Tetragonal Zr4CrFe3 from first principles

This crystal was built from Ti4CrNi3 (P4/mmm) by replacing Ni by Fe, then replacing Ti by Zr.

PBEsol: plane-wave DFT (GPAW), gave the structure
PET-OMat-S: machine-learned potential, relaxed for itself

Computing times, on virtual CPUs of a shared Intel Xeon server
Method | k-points | One run
PBEsol (GPAW) | 13×13×3 | 4.3 min on 8 CPUs
r2SCAN (VASP) | 13×13×3 | not given
PET-OMat-S | n/a | under 1 s on 1 CPU
PBEsol+DMFT (w2dynamics) | 12×12×4 | not given
One run is the wall time to compute the 8-atom cell from scratch, at fixed geometry with those k-points, plus any analysis of its bands, orbitals and charges, which differs between methods. DMFT's k-points and times are for primitive cells, which can have fewer atoms, and one run covers its bands and all the iterations of its loop.

The density of states is a broadened average over interpolated bands, and can be 20% or more from the value at the Fermi level itself. The spins were started parallel, and another order may lie lower.

data_Zr4CrFe3
_symmetry_space_group_name_H-M 'P4/mmm'
_symmetry_Int_Tables_number 123
_cell_length_a 3.141
_cell_length_b 3.141
_cell_length_c 12.653
_cell_angle_alpha 90
_cell_angle_beta 90
_cell_angle_gamma 90
loop_
_atom_site_label
_atom_site_fract_x
_atom_site_fract_y
_atom_site_fract_z
Zr1 0 0 0.1298
Zr2 0 0 0.3765
Cr1 0.5 0.5 0
Fe1 0.5 0.5 0.5
Fe2 0.5 0.5 0.2552

At 0 K, PET-OMat-S finds no imaginary vibration in a supercell of 32 atoms.

Property | PBEsol | PET-OMat-S
Formation energy (eV/atom) | n/a | −0.110
Spin moment per atom (μB) | 0.15 | n/a
Volume per atom (Å³) | 15.60 | 16.25
Bulk modulus (GPa) | n/a | 139
Density of states at E_F (states/eV per atom) | 0.72 | n/a

It has no band gap in PBEsol, and the states at the Fermi level are mainly Fe d and Cr d. r2SCAN-L in the program VASP has no result, as it failed a test of convergence. Dynamical mean-field theory (PBEsol+DMFT in w2dynamics; U = 4.5 eV and J = 0.7 eV on Cr d; U = 6.6 eV and J = 0.82 eV on Fe d) describes the paramagnet at 600 K. Such results depend on U and J. The paramagnet is a metal whose quasiparticles are damped, so its mass enhancement is rough. It has a mass enhancement of 2.0 and unscreened d moments of up to 1.6 μB.